Computed properties of Nb2V3Al (R-3m)

The starting structure is a calculated one from the Alexandria database (agm005845875).

The DFT code relaxed the cell in r2SCAN, with the DFT code's soft PAW datasets, plane waves to 500 eV, Gaussian smearing of 0.1 eV. A copy was also relaxed with the hybrid HSE06.

Computing times, on virtual CPUs of a shared AMD EPYC server
Method | k-points | One run
r2SCAN | 10×10×10 | 48 s on 1 CPU
r2SCAN+SOC | 10×10×10 | 63 s on 2 CPUs
HSE12s | 8×8×8 | 32 s on 6 CPUs
HSE06 | 8×8×8 | 43 s on 6 CPUs
PBEsol+DMFT (w2dynamics) | 10×10×10 | not given
One run is the wall time to compute the 6-atom cell from scratch, at fixed geometry with those k-points, plus any analysis of its bands, orbitals and charges, which differs between methods. DMFT's k-points and times are for primitive cells, which can have fewer atoms, and one run covers its bands and all the iterations of its loop.

The plasma energy is the unscreened one, from the bands' slopes on the Fermi surface, which was sampled on a fine grid of its own, and not on the k-mesh. It is not the plasmon's energy, which is shifted by transitions between bands. Among metals that have been measured, Drude fits to optical data mostly come within 10% of such values for simple and noble metals. They are up to about 40% lower for transition metals and their compounds, and lower still for strongly correlated ones. The mean over directions is a root mean square. The product ρλ of resistivity and mean free path follows from the Fermi surface alone, which was sampled on a fine grid of its own, and not on the k-mesh. It assumes one mean free path λ for all electrons, and gives neither ρ nor λ by itself. The smaller it is, the less resistivity a thin film's or wire's surfaces add. As a guide to real films it is rough: among metals that have been measured, fits to resistivity against thickness match it for some, and are larger for most, at times tenfold. The mean over directions is a harmonic one. HSE06 tends to make a metal's bands too wide and its moments too large, so a GGA is often nearer to measurement.

data_Nb2V3Al
_symmetry_space_group_name_H-M 'R-3m'
_symmetry_Int_Tables_number 166
_cell_length_a 4.906
_cell_length_b 4.906
_cell_length_c 13.132
_cell_angle_alpha 90
_cell_angle_beta 90
_cell_angle_gamma 120
loop_
_atom_site_label
_atom_site_fract_x
_atom_site_fract_y
_atom_site_fract_z
Al1 0 0 0
V1 0 0.5 0.5
Nb1 0 0 0.3745

Formation energy (eV/atom): r2SCAN gives −0.158, HSE06 gives −0.178
Volume per atom (Å³): r2SCAN gives 15.21, HSE06 gives 14.99
Drude plasma energy (mean over directions), in eV: r2SCAN gives 3.93
Resistivity times mean free path, ρλ (mean over directions), in 10⁻¹⁶ Ω m²: r2SCAN gives 10.6

It has no band gap in r2SCAN, and the states at the Fermi level are mainly V d and Nb d. It has none in HSE12s or HSE06 either. Dynamical mean-field theory (PBEsol+DMFT in w2dynamics; U = 3 eV and J = 0.48 eV on Nb d; U = 4.9 eV and J = 0.64 eV on V d) describes the paramagnet at 600 K. Such results depend on U and J. The paramagnet is a Fermi liquid. It has a mass enhancement of 1.3 and no large unscreened d moment.

At 0 K, r2SCAN finds no imaginary vibration in a supercell of 162 atoms.